Relaxed structures: WSiC2

One point defect at a time was put into WSiC2: C vacancy (next to 1 Si and 3 W); Cu interstitial. The perfect cell has 36 atoms. Its lattice was held, and the atoms relaxed.

A neutral C vacancy (next to 1 Si and 3 W) in WSiC2 (P3m1), 36-atom cell, relaxed in PBEsol (VASP):
{"group": "R3m", "cell": {"a": 9.269, "c": 16.765}, "sites": [["C", "3a", 0, 0, 0.1716], ["C", "3a", 0, 0, 0.4908], ["C", "9b", 0.1055, 0.5527, 0.6434], ["C", "9b", 0.1078, 0.5539, 0.3105], ["C", "9b", 0.1103, 0.5551, 0.9844], ["C", "18c", 0.0116, 0.3388, 0.8283], ["Si", "3a", 0, 0, 0.283], ["Si", "3a", 0, 0, 0.6145], ["Si", "3a", 0, 0, 0.9754], ["Si", "18c", 0.001, 0.3307, 0.2766], ["W", "9b", 0.0972, 0.5486, 0.1092], ["W", "9b", 0.1011, 0.2022, 0.7669], ["W", "9b", 0.1071, 0.2142, 0.1041]]}

A neutral Cu interstitial in WSiC2 (P3m1), 36-atom cell, relaxed in PBEsol (VASP):
37
Lattice="0 5.3515 5.5885 4.6345 2.6757 -5.5885 -4.6345 2.6757 -5.5885" pbc="T T T"
Si 1.454 4.553 -8.556
Si 0.055 7.189 -8.275
Si -1.482 4.366 -8.08
W 3.149 3.688 -6.637
C 1.332 4.602 -6.547
C 0.13 7.263 -6.38
C -1.529 4.338 -6.227
W -1.516 6.289 -5.778
W -3.154 3.416 -5.471
W 0.108 3.413 -5.472
W 1.721 6.278 -5.507
W 0.101 9.076 -5.457
Cu 2.75 2.704 -4.526
C -1.528 6.275 -3.644
C -3.092 3.646 -3.404
C 0.028 3.653 -3.386
C 1.521 6.219 -3.389
C -0.024 8.914 -3.356
Si 3.094 7.101 -3.281
Si 0.122 1.878 -2.989
C 3.125 3.558 -2.857
Si -1.537 4.55 -2.888
Si -3.025 7.117 -2.881
Si -0.027 7.114 -2.883
Si 1.539 4.5 -2.693
C -1.578 4.659 -1.033
C -2.949 7.064 -1.019
C -0.145 7.099 -1.023
C 0.27 1.949 -0.926
C 1.448 4.475 -0.815
C 2.996 7.023 -0.694
W -0.178 3.628 0.1
W 1.306 6.234 0.14
W -1.547 6.274 0.267
C 0.046 3.558 2.202
C 1.634 6.268 2.239
C -1.53 6.291 2.467
